Relaxed structures: Mg3ZnO4

One point defect at a time was put into Mg3ZnO4: Mg vacancy; Zn-on-Mg antisite; Zn vacancy. The perfect cell has 32 atoms. Its lattice was held, and the atoms relaxed.

A neutral Zn-on-Mg antisite in Mg3ZnO4 (Pm-3m), 32-atom cell, relaxed in PBE (VASP):
{"group": "I4/mmm", "cell": {"a": 8.545, "c": 8.545}, "sites": [["Mg", "2b", 0, 0, 0.5], ["Mg", "4c", 0, 0.5, 0], ["Mg", "16n", 0, 0.25, 0.2497], ["O", "4d", 0, 0.5, 0.25], ["O", "4e", 0, 0, 0.2537], ["O", "8f", 0.25, 0.25, 0.25], ["O", "8i", 0, 0.2531, 0], ["O", "8j", 0, 0.2501, 0.5], ["Zn", "2a", 0, 0, 0], ["Zn", "8h", 0.2495, 0.2495, 0.5]]}

A neutral Zn vacancy in Mg3ZnO4 (Pm-3m), 32-atom cell, spin-polarized, relaxed in PBE (VASP):
{"group": "Im-3m", "cell": {"a": 8.545}, "sites": [["Mg", "24h", 0, 0.2465, 0.2465], ["O", "8c", 0.25, 0.25, 0.25], ["O", "12d", 0, 0.25, 0.5], ["O", "12e", 0, 0, 0.2659], ["Zn", "6b", 0, 0, 0.5]]}
